Relaxed structures: LaAu2

The outermost plane of Au on both faces of a (110) film of LaAu2 was replaced by Zn, Pd or In. The film has 12 atoms in its cell. They relaxed, at the in-plane lattice that an earlier step gave it.

A (110) film of LaAu2, about 8 Å thick, with Zn for the outermost Au, relaxed in PBEsol (VASP):
12
Lattice="5.9641 0.0137 0 -0.1518 5.9622 0 0 0 19.8359" pbc="T T F"
Zn 1.361 0.65 6.567
La 4.149 2.31 7.201
Au 2.947 5.037 7.664
Au 1.185 2.806 8.012
La 5.745 5.691 9.158
Au 3.039 0.928 9.769
Au 5.253 2.636 10.066
La 2.396 3.835 10.678
Au 1.143 0.744 11.824
Au 5.193 4.489 12.171
La 4.143 1.254 12.635
Zn 0.967 2.9 13.269

A (110) film of LaAu2, about 8 Å thick, with Pd for the outermost Au, relaxed in PBEsol (VASP):
12
Lattice="5.9641 0.0137 0 -0.1518 5.9622 0 0 0 19.8359" pbc="T T F"
Pd 0.556 0.515 6.703
La 3.976 2.14 7.152
Au 2.819 5.076 7.695
Au 1.126 2.827 7.952
La 5.789 5.671 9.11
Au 3.073 0.903 9.841
Au 5.219 2.661 9.995
La 2.352 3.855 10.726
Au 1.202 0.723 11.884
Au 5.321 4.45 12.141
La 4.316 1.423 12.684
Pd 1.772 3.035 13.132

A (110) film of LaAu2, about 8 Å thick, with In for the outermost Au, relaxed in PBEsol (VASP):
12
Lattice="5.9641 0.0137 0 -0.1518 5.9622 0 0 0 19.8359" pbc="T T F"
In 1.346 0.439 6.341
La 4.206 2.239 7.162
Au 3.048 4.946 7.715
Au 1.196 2.74 8.006
La 5.713 5.682 9.245
Au 3.02 0.926 9.764
Au 5.272 2.638 10.072
La 2.427 3.844 10.591
Au 1.132 0.81 11.83
Au 5.092 4.581 12.121
La 4.086 1.325 12.674
In 0.982 3.111 13.494
